Computed properties of MnMo5 (Cmmm)

This crystal was built from VMo5 (Cmmm) by replacing V by Mn.

The geometry is from r2SCAN (our DFT code, 500 eV cutoff) under symmetry constraints. Values from the hybrid HSE06 (our DFT code) and PBEsol (our DFT code) follow a separate relaxation.

Computing times, on virtual CPUs of a shared AMD EPYC server
Method | k-points | One run
r2SCAN (our DFT code) | 9×9×8 | 2.2 min on 1 CPU
PBEsol (our DFT code) | 9×9×8 | 79 s on 1 CPU
OFR2 (VASP) | 9×9×8 | not given
r2SCAN+rVV10 (our DFT code) | 9×9×8 | 71 s on 1 CPU
HSE06 (our DFT code) | 7×7×7 | 57 s on 8 CPUs
One run is the wall time to compute the 6-atom cell from scratch, at fixed geometry with those k-points, plus any analysis of its bands, orbitals and charges, which differs between methods.

r2SCAN tends to overstate a metal's moments. The formation energy's elemental references include antiferromagnetic fcc Mn. HSE06 tends to make a metal's bands too wide and its moments too large, so a GGA is often nearer to measurement. The density of states is a broadened average over interpolated bands, and can be 20% or more from the value at the Fermi level itself. Bulk MnMo5 was computed with parallel spins. At its relaxed geometry under PBEsol, the lower of two antiparallel starts ends about 35 meV per magnetic atom lower, so the moment, gap and stability given are not the ground state's. That test may not hold for r2SCAN, which finds much larger moments.

{"space_group": "Cmmm (No. 65)", "abc_angstrom": [4.453, 9.352, 4.409], "angles": [90, 90, 90], "sites": [["Mn", "2a", 0, 0, 0], ["Mo", "2c", 0, 0.5, 0.5], ["Mo", "4i", 0, 0.33, 0], ["Mo", "4j", 0, 0.1678, 0.5]]}

At 0 K, PBEsol finds no imaginary vibration at the zone centre. In r2SCAN it is unstable against its elements.

Property | r2SCAN | HSE06 | PBEsol
Formation energy (eV/atom) | 0.086 | 0.167 | 0.090
Spin moment per atom (μB) | 0.42 | 0.50 | 0.18
Volume per atom (Å³) | 15.30 | 15.36 | 14.64
Bulk modulus (GPa) | 227 | 230 | 224
Density of states at E_F (states/eV per atom) | 0.73 | 0.56 | 1.01
Shear modulus (GPa) | 96 | 98 | 111

It has no band gap in r2SCAN, and the states at the Fermi level are mainly Mo d. It has none in HSE06 either.